Monoclinic CuCo2Ni3 from first principles

This crystal was modelled from FeCo2Ni3 (C2/m; itself made from Ni by substitution) by replacing Fe by Cu.

Method
Structure relaxed by PBEsol in a DFT program. Relaxed separately: the machine-learned potential MACE-MPA-0.

Computing times, on virtual CPUs of a shared Intel Xeon (Granite Rapids) server
Method | k-points | One run
PBEsol | 12×12×8 | 94 s on 8 CPUs
MACE-MPA-0 | n/a | under 1 s on 1 CPU
One run is the wall time to compute the 6-atom cell from scratch, at fixed geometry with those k-points, plus any analysis of its bands, orbitals and charges, which differs between methods.

The density of states is a broadened average over interpolated bands, and can be 20% or more from the value at the Fermi level itself. Bulk CuCo2Ni3 was computed with parallel spins. At its relaxed geometry under PBEsol, the lower of two antiparallel starts ends about 45 meV per magnetic atom higher, and no other order was tried.

Structure
data_CuCo2Ni3
_symmetry_space_group_name_H-M 'C2/m'
_symmetry_Int_Tables_number 12
_cell_length_a 7.815
_cell_length_b 3.462
_cell_length_c 4.937
_cell_angle_alpha 90
_cell_angle_beta 108.76
_cell_angle_gamma 90
loop_
_atom_site_label
_atom_site_fract_x
_atom_site_fract_y
_atom_site_fract_z
Cu1 0 0 0
Co1 0.3264 0 0.6563
Ni1 0.3344 0 0.1674
Ni2 0 0 0.5

Properties
Property | PBEsol | MACE-MPA-0
Formation energy (eV/atom) | 0.029 | 0.038
Spin moment per atom (μB) | 0.84 | n/a
Volume per atom (Å³) | 10.54 | 11.14
Bulk modulus (GPa) | n/a | 196
Density of states at E_F (states/eV per atom) | 0.82 | n/a

It has no band gap in PBEsol, and the states at the Fermi level are mainly Co d and Ni d.

Stability
At 0 K, MACE-MPA-0 finds no imaginary vibration in a supercell of 48 atoms. In PBEsol it is unstable against its elements.